Relaxed structures: HfV2

One point defect at a time was put into HfV2: Hf-on-V antisite; Hf vacancy; V-on-Hf antisite. The perfect cell has 24 atoms. Its lattice was held, and the atoms relaxed.

A neutral Hf-on-V antisite in HfV2 (Fd-3m), 24-atom cell, relaxed in r2SCAN (VASP):
{"group": "R-3m", "cell": {"a": 10.31, "c": 12.628}, "sites": [["Hf", "3b", 0, 0, 0.5], ["Hf", "6c", 0, 0, 0.1206], ["Hf", "18h", 0.003, 0.5015, 0.8749], ["V", "9d", 0, 0.5, 0.5], ["V", "18f", 0, 0.2489, 0], ["V", "18h", 0.0852, 0.1704, 0.6829]]}

A neutral Hf-on-V antisite in HfV2 (Fd-3m), 24-atom cell, relaxed in PBEsol (VASP):
{"group": "R-3m", "cell": {"a": 10.204, "c": 12.497}, "sites": [["Hf", "3b", 0, 0, 0.5], ["Hf", "6c", 0, 0, 0.1219], ["Hf", "18h", 0.0029, 0.5014, 0.875], ["V", "9d", 0, 0.5, 0.5], ["V", "18f", 0, 0.2486, 0], ["V", "18h", 0.0855, 0.1711, 0.6793]]}

A neutral Hf vacancy in HfV2 (Fd-3m), 24-atom cell, relaxed in r2SCAN (VASP):
{"group": "P-43m", "cell": {"a": 7.291}, "sites": [["Hf", "3c", 0, 0.5, 0.5], ["Hf", "4e", 0.2405, 0.2405, 0.7595], ["V", "4e", 0.3746, 0.3746, 0.3746], ["V", "12i", 0.1348, 0.1348, 0.3977]]}

A neutral Hf vacancy in HfV2 (Fd-3m), 24-atom cell, relaxed in PBEsol (VASP):
{"group": "P-43m", "cell": {"a": 7.215}, "sites": [["Hf", "3c", 0, 0.5, 0.5], ["Hf", "4e", 0.2385, 0.2385, 0.7615], ["V", "4e", 0.3755, 0.3755, 0.3755], ["V", "12i", 0.1348, 0.1348, 0.3966]]}

A neutral V-on-Hf antisite in HfV2 (Fd-3m), 24-atom cell, relaxed in r2SCAN (VASP):
{"group": "P-43m", "cell": {"a": 7.291}, "sites": [["Hf", "3c", 0, 0.5, 0.5], ["Hf", "4e", 0.2486, 0.2486, 0.7514], ["V", "1a", 0, 0, 0], ["V", "4e", 0.3729, 0.3729, 0.3729], ["V", "12i", 0.1184, 0.1184, 0.3649]]}

A neutral V-on-Hf antisite in HfV2 (Fd-3m), 24-atom cell, relaxed in PBEsol (VASP):
{"group": "P-43m", "cell": {"a": 7.215}, "sites": [["Hf", "3c", 0, 0.5, 0.5], ["Hf", "4e", 0.2478, 0.2478, 0.7522], ["V", "1a", 0, 0, 0], ["V", "4e", 0.3738, 0.3738, 0.3738], ["V", "12i", 0.1201, 0.1201, 0.3669]]}
